Monoclinic MgCd2Sc6Pb3 from first principles

This crystal was modelled from MgSc2In (P4/mmm) by replacing 66.7% of the Mg by Cd in an ordered pattern, then replacing In by Pb.

We optimised the atoms and lattice with plane-wave r2SCAN in our DFT code, keeping the symmetry. For comparison we relaxed it with the hybrid HSE06 (our DFT code) and PBEsol (our DFT code).

Computing times, on virtual CPUs of a shared AMD EPYC server
Method | k-points | One run
r2SCAN (our DFT code) | 5×5×4 | 83 s on 1 CPU
PBEsol (our DFT code) | 5×5×4 | 60 s on 1 CPU
r2SCAN+SOC (our DFT code) | 5×5×4 | 93 s on 4 CPUs
mBEEF (VASP) | 5×5×4 | not given
HSE06 (our DFT code) | 5×5×4 | 1.8 min on 6 CPUs
One run is the wall time to compute the 12-atom cell from scratch, at fixed geometry with those k-points, plus any analysis of its bands, orbitals and charges, which differs between methods.

The cell's proportions changed by 31% as it relaxed. HSE06 tends to make a metal's bands too wide and its moments too large, so a GGA is often nearer to measurement. The density of states is a broadened average over interpolated bands, and can be 20% or more from the value at the Fermi level itself.

Property | Method and value
Formation energy (eV/atom) | r2SCAN gives −0.388, HSE06 gives −0.359, PBEsol gives −0.360
Volume per atom (Å³) | r2SCAN gives 22.80, HSE06 gives 22.87, PBEsol gives 22.11
Bulk modulus (GPa) | r2SCAN gives 67, PBEsol gives 68
Density of states within 0.4 eV of E_F (states/eV per atom) | r2SCAN gives 0.92, HSE06 gives 0.72, PBEsol gives 0.97
Shear modulus (GPa) | r2SCAN gives 33, PBEsol gives 34
Debye temperature from elasticity (K) | r2SCAN gives 255, PBEsol gives 260

It has no band gap in r2SCAN, and the states at the Fermi level are mainly Sc d. It has none in HSE06 either.

At 0 K, PBEsol finds no imaginary vibration at the zone centre.

The crystal is monoclinic (C2/m). Its primitive cell in extended XYZ format, in Å:
12
Lattice="4.6313 0.0055 4.2592 0.0055 4.6313 4.2592 -4.63 -4.63 4.2513" pbc="T T T"
Cd 4.614 4.614 8.526
Cd 0.027 0.027 8.506
Mg 0.002 0.002 4.257
Sc 0 -2.291 10.586
Sc 0.005 2.318 6.386
Sc 0.005 -2.329 6.438
Sc -2.291 0 10.586
Sc 2.318 0.005 6.386
Sc -2.329 0.005 6.438
Pb -2.252 -2.252 4.268
Pb 2.257 2.257 4.246
Pb 2.321 2.321 8.516